Monoclinic Na6Al2As3P from first principles

Na6Al2As3P was modelled from Na3AlAs2 (Ibam) by replacing 25% of the As by P in an ordered pattern.

The geometry is from r2SCAN (our DFT code, 500 eV cutoff) under symmetry constraints. Single-point runs followed with the hybrid HSE06 (our DFT code). Values from PBEsol (our DFT code) follow a separate relaxation.

Computing times, on virtual CPUs of a shared AMD EPYC server
Method | k-points | One run
r2SCAN (our DFT code) | 5×5×5 | 1.8 min on 1 CPU
PBEsol (our DFT code) | 5×5×5 | 67 s on 1 CPU
HSE06 (our DFT code) | 3×3×3 | 40 s on 2 CPUs
HSEsol (our DFT code) | 3×3×3 | 39 s on 2 CPUs
One run is the wall time to compute the 12-atom cell from scratch, at fixed geometry with those k-points, plus any analysis of its bands, orbitals and charges, which differs between methods.

The formation energy's elemental references include orthorhombic P.

The crystal is monoclinic (Cm). Its primitive cell in POSCAR format:
Na6Al2As3P
1.0
-3.4402 6.7556 3.0603
3.4402 -6.7556 3.0603
3.4208 6.7458 -3.0603
Na Al P As
6 2 1 3
Direct
0.7539 0.7497 0
0.2503 0.2461 0
0.8142 0.6946 0.5088
0.1909 0.3188 0.5097
0.6863 0.1943 0.8806
0.3066 0.8105 0.1171
0.7535 0.2521 0.5
0.2479 0.7465 0.5
0.0986 0.6938 0.7924
0.8949 0.2941 0.1889
0.3971 0.2013 0.5984
0.6059 0.7983 0.4042

Property | Method and value
Band gap (eV) | r2SCAN gives 1.62, HSE06 gives 1.78, PBEsol gives 1.03
Formation energy (eV/atom) | r2SCAN gives −0.661, PBEsol gives −0.497
Volume per atom (Å³) | r2SCAN gives 23.62, PBEsol gives 23.50
Mean static permittivity | r2SCAN gives 15.4

In r2SCAN the gap is indirect; the valence edge is mainly As p and P p; the conduction edge is mainly Na s and As s. The machine-learned potential PET-OMAD-S+D3(BJ) disagrees on the volume per atom, giving 21.42 Å³. SCAN+rVV10 in the program VASP has no result, as its relaxation didn't settle in 14 steps.

At 0 K, r2SCAN finds no imaginary vibration at the zone centre.